Relaxed structures: TaAl3

In TaAl3, one Al atom in 27 (site 1 of 2) was replaced by Be, Nb or Re. All runs used one cell of 36 atoms, in which the atoms and the lattice relaxed.

Be substituting for Al (site 1 of 2) in TaAl3 (I4/mmm), 1 in 27, relaxed in r2SCAN:
{"group": "I4/mmm", "cell": {"a": 11.455, "c": 8.509}, "sites": [["Al", "4d", 0, 0.5, 0.25], ["Al", "8h", 0.167, 0.167, 0.5], ["Al", "8i", 0, 0.3325, 0], ["Al", "16k", 0.1668, 0.3332, 0.25], ["Al", "16n", 0, 0.1647, 0.2473], ["Be", "2a", 0, 0, 0], ["Ta", "2b", 0, 0, 0.5], ["Ta", "8h", 0.1647, 0.1647, 0], ["Ta", "8j", 0, 0.3336, 0.5]]}

Be substituting for Al (site 1 of 2) in TaAl3 (I4/mmm), 1 in 27, relaxed in PBEsol:
{"group": "I4/mmm", "cell": {"a": 11.434, "c": 8.503}, "sites": [["Al", "4d", 0, 0.5, 0.25], ["Al", "8h", 0.1671, 0.1671, 0], ["Al", "8j", 0, 0.3326, 0.5], ["Al", "16k", 0.1668, 0.3332, 0.25], ["Al", "16n", 0, 0.1646, 0.2528], ["Be", "2b", 0, 0, 0.5], ["Ta", "2a", 0, 0, 0], ["Ta", "8h", 0.1645, 0.1645, 0.5], ["Ta", "8i", 0, 0.3336, 0]]}

Be substituting for Al (site 1 of 2) in TaAl3 (I4/mmm), 1 in 27, relaxed in HSE06:
{"group": "I4/mmm", "cell": {"a": 11.453, "c": 8.531}, "sites": [["Al", "4d", 0, 0.5, 0.25], ["Al", "8h", 0.167, 0.167, 0], ["Al", "8j", 0, 0.3326, 0.5], ["Al", "16k", 0.1668, 0.3332, 0.25], ["Al", "16n", 0, 0.1646, 0.253], ["Be", "2b", 0, 0, 0.5], ["Ta", "2a", 0, 0, 0], ["Ta", "8h", 0.1647, 0.1647, 0.5], ["Ta", "8i", 0, 0.3336, 0]]}

Nb substituting for Al (site 1 of 2) in TaAl3 (I4/mmm), 1 in 27, relaxed in r2SCAN:
{"group": "I4/mmm", "cell": {"a": 11.601, "c": 8.456}, "sites": [["Al", "4d", 0, 0.5, 0.25], ["Al", "8h", 0.1656, 0.1656, 0], ["Al", "8j", 0, 0.3332, 0.5], ["Al", "16k", 0.1666, 0.3334, 0.25], ["Al", "16n", 0, 0.1689, 0.2526], ["Nb", "2b", 0, 0, 0.5], ["Ta", "2a", 0, 0, 0], ["Ta", "8h", 0.1702, 0.1702, 0.5], ["Ta", "8i", 0, 0.3326, 0]]}

Nb substituting for Al (site 1 of 2) in TaAl3 (I4/mmm), 1 in 27, relaxed in PBEsol:
{"group": "I4/mmm", "cell": {"a": 11.576, "c": 8.451}, "sites": [["Al", "4d", 0, 0.5, 0.25], ["Al", "8h", 0.1655, 0.1655, 0.5], ["Al", "8i", 0, 0.3333, 0], ["Al", "16k", 0.1666, 0.3334, 0.25], ["Al", "16n", 0, 0.1685, 0.2468], ["Nb", "2a", 0, 0, 0], ["Ta", "2b", 0, 0, 0.5], ["Ta", "8h", 0.1699, 0.1699, 0], ["Ta", "8j", 0, 0.3324, 0.5]]}

Nb substituting for Al (site 1 of 2) in TaAl3 (I4/mmm), 1 in 27, relaxed in HSE06:
{"group": "I4/mmm", "cell": {"a": 11.599, "c": 8.475}, "sites": [["Al", "4d", 0, 0.5, 0.25], ["Al", "8h", 0.1654, 0.1654, 0], ["Al", "8j", 0, 0.3334, 0.5], ["Al", "16k", 0.1667, 0.3333, 0.25], ["Al", "16n", 0, 0.1688, 0.2531], ["Nb", "2b", 0, 0, 0.5], ["Ta", "2a", 0, 0, 0], ["Ta", "8h", 0.1702, 0.1702, 0.5], ["Ta", "8i", 0, 0.3325, 0]]}

Re substituting for Al (site 1 of 2) in TaAl3 (I4/mmm), 1 in 27, relaxed in r2SCAN:
{"group": "I4/mmm", "cell": {"a": 11.531, "c": 8.495}, "sites": [["Al", "4d", 0, 0.5, 0.25], ["Al", "8h", 0.1657, 0.1657, 0.5], ["Al", "8i", 0, 0.3338, 0], ["Al", "16k", 0.1664, 0.3336, 0.25], ["Al", "16n", 0, 0.1647, 0.2461], ["Re", "2a", 0, 0, 0], ["Ta", "2b", 0, 0, 0.5], ["Ta", "8h", 0.1668, 0.1668, 0], ["Ta", "8j", 0, 0.3327, 0.5]]}

Re substituting for Al (site 1 of 2) in TaAl3 (I4/mmm), 1 in 27, relaxed in PBEsol:
{"group": "I4/mmm", "cell": {"a": 11.513, "c": 8.483}, "sites": [["Al", "4d", 0, 0.5, 0.25], ["Al", "8h", 0.1658, 0.1658, 0], ["Al", "8j", 0, 0.3338, 0.5], ["Al", "16k", 0.1664, 0.3336, 0.25], ["Al", "16n", 0, 0.1648, 0.2544], ["Re", "2b", 0, 0, 0.5], ["Ta", "2a", 0, 0, 0], ["Ta", "8h", 0.1667, 0.1667, 0.5], ["Ta", "8i", 0, 0.3325, 0]]}

Re substituting for Al (site 1 of 2) in TaAl3 (I4/mmm), 1 in 27, relaxed in HSE06:
{"group": "I4/mmm", "cell": {"a": 11.524, "c": 8.525}, "sites": [["Al", "4d", 0, 0.5, 0.25], ["Al", "8h", 0.1656, 0.1656, 0], ["Al", "8j", 0, 0.3339, 0.5], ["Al", "16k", 0.1664, 0.3336, 0.25], ["Al", "16n", 0, 0.1641, 0.2537], ["Re", "2b", 0, 0, 0.5], ["Ta", "2a", 0, 0, 0], ["Ta", "8h", 0.1665, 0.1665, 0.5], ["Ta", "8i", 0, 0.333, 0]]}
